Relaxed structures: VSnSe4

In VSnSe4, the spins of the V atoms were started parallel, alternating in sign from one plane of V to the next, or absent. The atoms, the lattice and the sizes of the moments relaxed in each state.

VSnSe4 (P-3m1), spins ferromagnetic, unstable to distortion according to a learned potential, relaxed in PBE+D3(BJ) (VASP):
{"group": "P-3m1", "cell": {"a": 3.65, "c": 11.636}, "sites": [["Se", "2d", "1/3", "2/3", 0.1426], ["Se", "2d", "1/3", "2/3", 0.6225], ["Sn", "1a", 0, 0, 0], ["V", "1b", 0, 0, 0.5]]}

VSnSe4 (P-3m1), spins alternating (0001) planes, relaxed in PBE+D3(BJ) (VASP):
{"group": "P-3m1", "cell": {"a": 3.651, "c": 11.63}, "sites": [["Se", "2d", "1/3", "2/3", 0.3775], ["Se", "2d", "1/3", "2/3", 0.8573], ["Sn", "1a", 0, 0, 0], ["V", "1b", 0, 0, 0.5]]}

VSnSe4 (started in P-3m1), spins alternating (10-10) planes, relaxed in PBE+D3(BJ) (VASP):
{"group": "C2/m", "cell": {"a": 6.334, "b": 3.621, "c": 11.663, "beta": 90.16}, "sites": [["Se", "4i", 0.1644, 0.5, 0.6233], ["Se", "4i", 0.1683, 0.5, 0.1427], ["Sn", "2a", 0, 0, 0], ["V", "2c", 0, 0, 0.5]]}

VSnSe4 (P-3m1), no spin, relaxed in PBE+D3(BJ) (VASP):
{"group": "P-3m1", "cell": {"a": 3.603, "c": 11.805}, "sites": [["Se", "2d", "1/3", "2/3", 0.142], ["Se", "2d", "1/3", "2/3", 0.6236], ["Sn", "1a", 0, 0, 0], ["V", "1b", 0, 0, 0.5]]}
